Relaxed structures: TiO

In TiO, one Ti atom in 18 (6-fold site) was replaced by Zn, Ga or Sr. All runs used one cell of 36 atoms, in which the atoms and the lattice relaxed.

TiO (P-62m), relaxed in BEEF-vdW (VASP):
{"group": "P-62m", "cell": {"a": 5.035, "c": 2.891}, "sites": [["O", "3f", 0, 0.6068, 0], ["Ti", "1a", 0, 0, 0], ["Ti", "2d", "1/3", "2/3", 0.5]]}

TiO (P-62m), relaxed in r2SCAN+D3(BJ) (our DFT code):
{"group": "P-62m", "cell": {"a": 4.957, "c": 2.856}, "sites": [["O", "3f", 0, 0.6052, 0], ["Ti", "1a", 0, 0, 0], ["Ti", "2d", "1/3", "2/3", 0.5]]}

Zn substituting for Ti (6-fold site) in TiO (P-62m), 1 in 18, relaxed in r2SCAN (our DFT code):
{"group": "R3", "cell": {"a": 8.641, "c": 17.211}, "sites": [["O", "9b", 0.1997, 0.7369, 0.002], ["O", "9b", 0.2, 0.7374, 0.8316], ["O", "9b", 0.2019, 0.1305, 0.8329], ["O", "9b", 0.2022, 0.7384, 0.1672], ["O", "9b", 0.2024, 0.7381, 0.6668], ["O", "9b", 0.2024, 0.1304, 0.6662], ["Ti", "3a", 0, 0, 0.0835], ["Ti", "3a", 0, 0, 0.4171], ["Ti", "3a", 0, 0, 0.5832], ["Ti", "3a", 0, 0, 0.7495], ["Ti", "3a", 0, 0, 0.9166], ["Ti", "9b", 0.0003, 0.6667, 0.4167], ["Ti", "9b", 0.0009, 0.3336, 0.8335], ["Ti", "9b", 0.0009, 0.3335, 0.9999], ["Ti", "9b", 0.0016, 0.6675, 0.5833], ["Zn", "3a", 0, 0, 0.2502]]}

Zn substituting for Ti (6-fold site) in TiO (P-62m), 1 in 18, relaxed in PBEsol (our DFT code):
{"group": "R3", "cell": {"a": 8.598, "c": 17.066}, "sites": [["O", "9b", 0.1993, 0.7368, 0.3359], ["O", "9b", 0.1997, 0.7374, 0.1644], ["O", "9b", 0.2016, 0.1308, 0.1663], ["O", "9b", 0.202, 0.7376, 0], ["O", "9b", 0.202, 0.7381, 0.5006], ["O", "9b", 0.2022, 0.1305, 0.9994], ["Ti", "3a", 0, 0, 0.0827], ["Ti", "3a", 0, 0, 0.2499], ["Ti", "3a", 0, 0, 0.4166], ["Ti", "3a", 0, 0, 0.7507], ["Ti", "3a", 0, 0, 0.9165], ["Ti", "9b", 0.0001, 0.6673, 0.25], ["Ti", "9b", 0.0001, 0.6673, 0.0833], ["Ti", "9b", 0.0007, 0.3334, 0.1669], ["Ti", "9b", 0.0007, 0.3334, 0.3331], ["Zn", "3a", 0, 0, 0.5836]]}

Zn substituting for Ti (6-fold site) in TiO (P-62m), 1 in 18, relaxed in BEEF-vdW (VASP):
{"group": "R3", "cell": {"a": 8.74, "c": 17.389}, "sites": [["O", "9b", 0.1996, 0.738, 0.3361], ["O", "9b", 0.2001, 0.7386, 0.1642], ["O", "9b", 0.2022, 0.1301, 0.1663], ["O", "9b", 0.2025, 0.7391, 0.5007], ["O", "9b", 0.2027, 0.7389, 0], ["O", "9b", 0.2028, 0.13, 0.9994], ["Ti", "3a", 0, 0, 0.0827], ["Ti", "3a", 0, 0, 0.2499], ["Ti", "3a", 0, 0, 0.4165], ["Ti", "3a", 0, 0, 0.7508], ["Ti", "3a", 0, 0, 0.9166], ["Ti", "9b", 0.0001, 0.6674, "1/12"], ["Ti", "9b", 0.0008, 0.3335, 0.1668], ["Ti", "9b", 0.0008, 0.3334, 0.3332], ["Ti", "9b", 0.0012, 0.6671, 0.9166], ["Zn", "3a", 0, 0, 0.5837]]}

Zn substituting for Ti (6-fold site) in TiO (P-62m), 1 in 18, relaxed in r2SCAN+D3(BJ) (our DFT code):
{"group": "R3", "cell": {"a": 8.604, "c": 17.137}, "sites": [["O", "9b", 0.1996, 0.7365, 0.0018], ["O", "9b", 0.1999, 0.737, 0.8318], ["O", "9b", 0.2017, 0.1307, 0.8329], ["O", "9b", 0.202, 0.738, 0.1672], ["O", "9b", 0.2022, 0.7378, 0.6668], ["O", "9b", 0.2023, 0.1306, 0.6662], ["Ti", "3a", 0, 0, 0.0836], ["Ti", "3a", 0, 0, 0.417], ["Ti", "3a", 0, 0, 0.5832], ["Ti", "3a", 0, 0, 0.7494], ["Ti", "3a", 0, 0, 0.9166], ["Ti", "9b", 0.0003, 0.6667, 0.4167], ["Ti", "9b", 0.0009, 0.3336, 0.8335], ["Ti", "9b", 0.0009, 0.3334, 0.9999], ["Ti", "9b", 0.0016, 0.6675, 0.5833], ["Zn", "3a", 0, 0, 0.2502]]}

Zn substituting for Ti (6-fold site) in TiO (P-62m), 1 in 18, relaxed in HSE06 (our DFT code):
{"group": "R3", "cell": {"a": 8.594, "c": 17.147}, "sites": [["O", "9b", 0.1998, 0.7374, 0.0022], ["O", "9b", 0.2, 0.7378, 0.8314], ["O", "9b", 0.202, 0.1304, 0.8329], ["O", "9b", 0.2022, 0.7387, 0.1672], ["O", "9b", 0.2024, 0.7384, 0.6667], ["O", "9b", 0.2027, 0.1304, 0.6662], ["Ti", "3a", 0, 0, 0.0834], ["Ti", "3a", 0, 0, 0.4172], ["Ti", "3a", 0, 0, 0.5832], ["Ti", "3a", 0, 0, 0.7494], ["Ti", "3a", 0, 0, 0.9166], ["Ti", "9b", 0, 0.3343, 0.6666], ["Ti", "9b", 0.0004, 0.6668, 0.4167], ["Ti", "9b", 0.0009, 0.3335, 0.8335], ["Ti", "9b", 0.0023, 0.668, 0.5833], ["Zn", "3a", 0, 0, 0.2502]]}

Ga substituting for Ti (6-fold site) in TiO (P-62m), 1 in 18, relaxed in r2SCAN (our DFT code):
{"group": "R3", "cell": {"a": 8.617, "c": 17.488}, "sites": [["Ga", "3a", 0, 0, 0.2508], ["O", "9b", 0.1969, 0.738, 0.0088], ["O", "9b", 0.1974, 0.7399, 0.8249], ["O", "9b", 0.2012, 0.1309, 0.8336], ["O", "9b", 0.2014, 0.7379, 0.6656], ["O", "9b", 0.202, 0.7394, 0.1683], ["O", "9b", 0.203, 0.1299, 0.6653], ["Ti", "3a", 0, 0, 0.0808], ["Ti", "3a", 0, 0, 0.4201], ["Ti", "3a", 0, 0, 0.5834], ["Ti", "3a", 0, 0, 0.7493], ["Ti", "3a", 0, 0, 0.9163], ["Ti", "9b", 0, 0.6697, 0.7499], ["Ti", "9b", 0.0008, 0.3325, 0.8326], ["Ti", "9b", 0.0014, 0.3336, 0.0007], ["Ti", "9b", 0.0072, 0.668, 0.9166]]}

Ga substituting for Ti (6-fold site) in TiO (P-62m), 1 in 18, relaxed in PBEsol (our DFT code):
{"group": "R3", "cell": {"a": 8.579, "c": 17.316}, "sites": [["Ga", "3a", 0, 0, 0.5839], ["O", "9b", 0.1966, 0.7377, 0.3419], ["O", "9b", 0.1972, 0.7396, 0.1585], ["O", "9b", 0.2009, 0.1311, 0.1669], ["O", "9b", 0.2011, 0.7374, 0.9989], ["O", "9b", 0.2017, 0.7388, 0.5017], ["O", "9b", 0.2025, 0.13, 0.9986], ["Ti", "3a", 0, 0, 0.0826], ["Ti", "3a", 0, 0, 0.2497], ["Ti", "3a", 0, 0, 0.4142], ["Ti", "3a", 0, 0, 0.7533], ["Ti", "3a", 0, 0, 0.9167], ["Ti", "9b", 0.0006, 0.3325, 0.1662], ["Ti", "9b", 0.0012, 0.3335, 0.3338], ["Ti", "9b", 0.0032, 0.6667, 0.7499], ["Ti", "9b", 0.0068, 0.6681, 0.25]]}

Ga substituting for Ti (6-fold site) in TiO (P-62m), 1 in 18, relaxed in BEEF-vdW (VASP):
{"group": "R3", "cell": {"a": 8.724, "c": 17.671}, "sites": [["Ga", "3a", 0, 0, 0.2506], ["O", "9b", 0.196, 0.7393, 0.0098], ["O", "9b", 0.1969, 0.7417, 0.824], ["O", "9b", 0.2014, 0.1302, 0.8336], ["O", "9b", 0.2022, 0.7391, 0.6656], ["O", "9b", 0.2023, 0.7403, 0.1685], ["O", "9b", 0.2034, 0.1294, 0.6651], ["Ti", "3a", 0, 0, 0.0807], ["Ti", "3a", 0, 0, 0.4203], ["Ti", "3a", 0, 0, 0.5834], ["Ti", "3a", 0, 0, 0.7492], ["Ti", "3a", 0, 0, 0.9164], ["Ti", "9b", 0, 0.6706, 0.7499], ["Ti", "9b", 0.0005, 0.3321, 0.8324], ["Ti", "9b", 0.0015, 0.3336, 0.001], ["Ti", "9b", 0.0075, 0.6687, 0.9166]]}

Ga substituting for Ti (6-fold site) in TiO (P-62m), 1 in 18, relaxed in r2SCAN+D3(BJ) (our DFT code):
{"group": "R3", "cell": {"a": 8.579, "c": 17.395}, "sites": [["Ga", "3a", 0, 0, 0.2507], ["O", "9b", 0.1973, 0.7374, 0.0082], ["O", "9b", 0.1978, 0.7391, 0.8256], ["O", "9b", 0.2011, 0.7374, 0.6656], ["O", "9b", 0.2011, 0.1312, 0.8336], ["O", "9b", 0.2017, 0.7388, 0.1682], ["O", "9b", 0.2027, 0.1301, 0.6654], ["Ti", "3a", 0, 0, 0.0809], ["Ti", "3a", 0, 0, 0.4199], ["Ti", "3a", 0, 0, 0.5834], ["Ti", "3a", 0, 0, 0.7494], ["Ti", "3a", 0, 0, 0.9164], ["Ti", "9b", 0.0006, 0.3347, 0.4995], ["Ti", "9b", 0.0013, 0.3337, 0.0005], ["Ti", "9b", 0.0028, 0.6667, 0.4166], ["Ti", "9b", 0.0068, 0.6678, 0.9166]]}

Ga substituting for Ti (6-fold site) in TiO (P-62m), 1 in 18, relaxed in HSE06 (our DFT code):
{"group": "R3", "cell": {"a": 8.569, "c": 17.413}, "sites": [["Ga", "3a", 0, 0, 0.584], ["O", "9b", 0.197, 0.7382, 0.342], ["O", "9b", 0.1975, 0.7401, 0.1584], ["O", "9b", 0.2014, 0.1307, 0.1669], ["O", "9b", 0.2017, 0.7384, 0.9989], ["O", "9b", 0.202, 0.7395, 0.5016], ["O", "9b", 0.203, 0.1299, 0.9987], ["Ti", "3a", 0, 0, 0.0826], ["Ti", "3a", 0, 0, 0.2496], ["Ti", "3a", 0, 0, 0.4142], ["Ti", "3a", 0, 0, 0.7534], ["Ti", "3a", 0, 0, 0.9168], ["Ti", "9b", 0.0001, 0.6693, 0.0833], ["Ti", "9b", 0.0007, 0.3325, 0.1658], ["Ti", "9b", 0.0014, 0.3338, 0.3342], ["Ti", "9b", 0.0064, 0.6676, 0.2499]]}

Sr substituting for Ti (6-fold site) in TiO (P-62m), 1 in 18, relaxed in r2SCAN (our DFT code):
{"group": "R3", "cell": {"a": 8.735, "c": 17.451}, "sites": [["O", "9b", 0.1927, 0.7427, 0.3418], ["O", "9b", 0.1945, 0.745, 0.1589], ["O", "9b", 0.2006, 0.1281, 0.166], ["O", "9b", 0.2016, 0.7381, 0.5008], ["O", "9b", 0.2017, 0.1301, 0.999], ["O", "9b", 0.2027, 0.1283, 0.3335], ["Sr", "3a", 0, 0, 0.5836], ["Ti", "3a", 0, 0, 0.0824], ["Ti", "3a", 0, 0, 0.2499], ["Ti", "3a", 0, 0, 0.4145], ["Ti", "3a", 0, 0, 0.7531], ["Ti", "3a", 0, 0, 0.9164], ["Ti", "9b", 0.0001, 0.3363, 0.4989], ["Ti", "9b", 0.0003, 0.335, 0.6677], ["Ti", "9b", 0.0006, 0.6715, 0.0832], ["Ti", "9b", 0.0082, 0.6739, 0.9167]]}

Sr substituting for Ti (6-fold site) in TiO (P-62m), 1 in 18, relaxed in PBEsol (our DFT code):
{"group": "R3", "cell": {"a": 8.689, "c": 17.28}, "sites": [["O", "9b", 0.1925, 0.7423, 0.0084], ["O", "9b", 0.1942, 0.7445, 0.8257], ["O", "9b", 0.2001, 0.1284, 0.8327], ["O", "9b", 0.2014, 0.7377, 0.1676], ["O", "9b", 0.2015, 0.1303, 0.6656], ["O", "9b", 0.2023, 0.1287, 0.0002], ["Sr", "3a", 0, 0, 0.2503], ["Ti", "3a", 0, 0, 0.0813], ["Ti", "3a", 0, 0, 0.4197], ["Ti", "3a", 0, 0, 0.5831], ["Ti", "3a", 0, 0, 0.749], ["Ti", "3a", 0, 0, 0.9166], ["Ti", "9b", 0.0001, 0.3363, 0.1656], ["Ti", "9b", 0.0003, 0.3352, 0.3344], ["Ti", "9b", 0.0005, 0.6716, 0.7499], ["Ti", "9b", 0.0074, 0.6726, 0.5833]]}

Sr substituting for Ti (6-fold site) in TiO (P-62m), 1 in 18, relaxed in BEEF-vdW (VASP):
{"group": "R3", "cell": {"a": 8.833, "c": 17.619}, "sites": [["O", "9b", 0.1931, 0.7435, 0.342], ["O", "9b", 0.1949, 0.7458, 0.1587], ["O", "9b", 0.2009, 0.1277, 0.166], ["O", "9b", 0.202, 0.7388, 0.501], ["O", "9b", 0.2021, 0.1298, 0.999], ["O", "9b", 0.203, 0.1278, 0.3334], ["Sr", "3a", 0, 0, 0.5836], ["Ti", "3a", 0, 0, 0.0823], ["Ti", "3a", 0, 0, 0.2498], ["Ti", "3a", 0, 0, 0.4143], ["Ti", "3a", 0, 0, 0.7534], ["Ti", "3a", 0, 0, 0.9165], ["Ti", "9b", 0.0001, 0.3363, 0.4989], ["Ti", "9b", 0.0004, 0.3351, 0.6679], ["Ti", "9b", 0.0006, 0.6716, 0.0832], ["Ti", "9b", 0.0089, 0.6745, 0.9166]]}

Sr substituting for Ti (6-fold site) in TiO (P-62m), 1 in 18, relaxed in r2SCAN+D3(BJ) (our DFT code):
{"group": "R3", "cell": {"a": 8.697, "c": 17.379}, "sites": [["O", "9b", 0.1926, 0.7423, 0.3418], ["O", "9b", 0.1944, 0.7447, 0.1589], ["O", "9b", 0.2004, 0.1283, 0.1661], ["O", "9b", 0.2014, 0.7377, 0.5008], ["O", "9b", 0.2015, 0.1303, 0.999], ["O", "9b", 0.2025, 0.1286, 0.3336], ["Sr", "3a", 0, 0, 0.5836], ["Ti", "3a", 0, 0, 0.0824], ["Ti", "3a", 0, 0, 0.25], ["Ti", "3a", 0, 0, 0.4146], ["Ti", "3a", 0, 0, 0.753], ["Ti", "3a", 0, 0, 0.9164], ["Ti", "9b", 0.0002, 0.3364, 0.499], ["Ti", "9b", 0.0004, 0.3352, 0.6677], ["Ti", "9b", 0.0005, 0.6716, 0.0832], ["Ti", "9b", 0.0079, 0.6735, 0.9166]]}

Sr substituting for Ti (6-fold site) in TiO (P-62m), 1 in 18, relaxed in HSE06 (our DFT code):
{"group": "R3", "cell": {"a": 8.685, "c": 17.377}, "sites": [["O", "9b", 0.193, 0.743, 0.3418], ["O", "9b", 0.1948, 0.7452, 0.1589], ["O", "9b", 0.2009, 0.1282, 0.166], ["O", "9b", 0.2018, 0.7385, 0.5008], ["O", "9b", 0.2018, 0.13, 0.9991], ["O", "9b", 0.2031, 0.1285, 0.3335], ["Sr", "3a", 0, 0, 0.5836], ["Ti", "3a", 0, 0, 0.0825], ["Ti", "3a", 0, 0, 0.2499], ["Ti", "3a", 0, 0, 0.4145], ["Ti", "3a", 0, 0, 0.7531], ["Ti", "3a", 0, 0, 0.9164], ["Ti", "9b", 0.0002, 0.335, 0.6677], ["Ti", "9b", 0.0007, 0.6713, 0.0832], ["Ti", "9b", 0.0029, 0.3333, 0.8323], ["Ti", "9b", 0.008, 0.6745, 0.9166]]}
